Relaxed structures: Sc2O2S

A uniaxial stress strained Sc2O2S along [1-100]. Positive strain is tensile. The atoms and the rest of the lattice relaxed, so that the only stress is the imposed one.

Sc2O2S (P63/mmc), relaxed in PBEsol (VASP):
{"group": "P6_3/mmc", "cell": {"a": 3.509, "c": 12.457}, "sites": [["O", "4f", "1/3", "2/3", 0.0656], ["S", "2b", 0, 0, 0.25], ["Sc", "4f", "1/3", "2/3", 0.607]]}

Sc2O2S (P63/mmc), +0.5% uniaxial strain along [1-100], relaxed in PBEsol (VASP):
{"group": "Cmcm", "cell": {"a": 3.502, "b": 6.109, "c": 12.443}, "sites": [["O", "8f", 0, 0.3341, 0.0656], ["S", "4c", 0, 0.0004, 0.25], ["Sc", "8f", 0, 0.3333, 0.607]]}

Sc2O2S (P63/mmc), +1% uniaxial strain along [1-100], relaxed in PBEsol (VASP):
{"group": "Cmcm", "cell": {"a": 3.496, "b": 6.139, "c": 12.429}, "sites": [["O", "8f", 0, 0.3348, 0.0656], ["S", "4c", 0, 0.0008, 0.25], ["Sc", "8f", 0, 0.3332, 0.6069]]}

Sc2O2S (P63/mmc), +1.5% uniaxial strain along [1-100], relaxed in PBEsol (VASP):
{"group": "Cmcm", "cell": {"a": 3.489, "b": 6.169, "c": 12.415}, "sites": [["O", "8f", 0, 0.3355, 0.0657], ["S", "4c", 0, 0.0012, 0.25], ["Sc", "8f", 0, 0.3331, 0.6068]]}

Sc2O2S (P63/mmc), +1.5% uniaxial strain along [1-100], other dimensions held, relaxed in PBEsol (VASP):
{"group": "Cmcm", "cell": {"a": 3.509, "b": 6.169, "c": 12.457}, "sites": [["O", "8f", 0, 0.3349, 0.0655], ["S", "4c", 0, 0.001, 0.25], ["Sc", "8f", 0, 0.3331, 0.6066]]}
